Relaxed structures: PtS2

A second layer was laid on a sheet of PtS2, in different stackings. The atoms and the in-plane lattice relaxed, and the threefold axis kept the layers from sliding.

A sheet of PtS2, relaxed in PBE+D3(BJ) (VASP):
3
Lattice="3.5365 0 0 -1.7683 3.0627 0 0 0 15.4115" pbc="T T F"
S 0 2.042 6.464
Pt 0 0 7.706
S 1.768 1.021 8.947

A sheet of PtS2, two layers, parallel, S over Pt, relaxed in PBE+D3(BJ) (VASP):
6
Lattice="3.5374 0 0 -1.7687 3.0635 0 0 0 20.9843" pbc="T T F"
S 0 0 6.567
Pt 1.769 1.021 7.81
S 0 2.042 9.045
S 1.769 1.021 11.939
Pt 0 2.042 13.174
S 0 0 14.417

A sheet of PtS2, two layers, parallel, S over S, relaxed in PBE+D3(BJ) (VASP):
6
Lattice="3.5364 0 0 -1.7682 3.0626 0 0 0 21.6843" pbc="T T F"
S 0 0 6.613
Pt 1.768 1.021 7.855
S 0 2.042 9.094
S 0 2.042 12.591
Pt 0 0 13.829
S 1.768 1.021 15.071

A sheet of PtS2, two layers, turned 180°, S over S, relaxed in PBE+D3(BJ) (VASP):
6
Lattice="3.5361 0 0 -1.7681 3.0624 0 0 0 21.6843" pbc="T T F"
S 0 0 6.597
Pt 1.768 1.021 7.84
S 0 2.042 9.078
S 0 2.042 12.606
Pt 1.768 1.021 13.845
S 0 0 15.087

A sheet of PtS2, two layers, turned 180°, S over a deeper S, relaxed in PBE+D3(BJ) (VASP):
6
Lattice="3.5434 0 0 -1.7717 3.0686 0 0 0 20.9843" pbc="T T F"
S 0 0 6.682
Pt 1.772 1.023 7.923
S 0 2.046 9.148
S 0 0 11.833
Pt 0 2.046 13.064
S 1.772 1.023 14.303
